Relaxed structures: Ti4NiCu3

In Ti4NiCu3, a fraction x of the Ti atoms was replaced by Nb. Every composition used one cell of 8 atoms with 4 of these sites, and the atoms and the lattice relaxed.

Ti3NbNiCu3 (Pmm2), relaxed in PBEsol (VASP):
{"group": "Pmm2", "cell": {"a": 3.073, "b": 6.157, "c": 5.86}, "sites": [["Cu", "1a", 0, 0, 0.8907], ["Cu", "2h", 0.5, 0.2456, 0.1051], ["Nb", "1b", 0, 0.5, 0.3525], ["Ni", "1b", 0, 0.5, 0.879], ["Ti", "1a", 0, 0, 0.3593], ["Ti", "2h", 0.5, 0.2534, 0.6542]]}

Ti2Nb2NiCu3 (Pmm2), relaxed in PBEsol (VASP):
{"group": "Pmm2", "cell": {"a": 3.071, "b": 6.157, "c": 5.955}, "sites": [["Cu", "1a", 0, 0, 0.8902], ["Cu", "2h", 0.5, 0.2479, 0.0994], ["Nb", "1a", 0, 0, 0.3606], ["Nb", "1b", 0, 0.5, 0.3503], ["Ni", "1b", 0, 0.5, 0.879], ["Ti", "2h", 0.5, 0.2569, 0.6606]]}

TiNb3NiCu3 (Pmm2), relaxed in PBEsol (VASP):
{"group": "Pmm2", "cell": {"a": 2.975, "b": 6.725, "c": 5.747}, "sites": [["Cu", "1a", 0, 0, 0.8932], ["Cu", "2h", 0.5, 0.2459, 0.1096], ["Nb", "1a", 0, 0, 0.366], ["Nb", "2h", 0.5, 0.2616, 0.6477], ["Ni", "1b", 0, 0.5, 0.8899], ["Ti", "1b", 0, 0.5, 0.3362]]}

Nb4NiCu3 (Pmm2), relaxed in PBEsol (VASP):
{"group": "Pmm2", "cell": {"a": 2.958, "b": 6.912, "c": 5.717}, "sites": [["Cu", "1a", 0, 0, 0.8932], ["Cu", "2h", 0.5, 0.2445, 0.1078], ["Nb", "1a", 0, 0, 0.3677], ["Nb", "1b", 0, 0.5, 0.3412], ["Nb", "2h", 0.5, 0.2589, 0.6472], ["Ni", "1b", 0, 0.5, 0.8878]]}
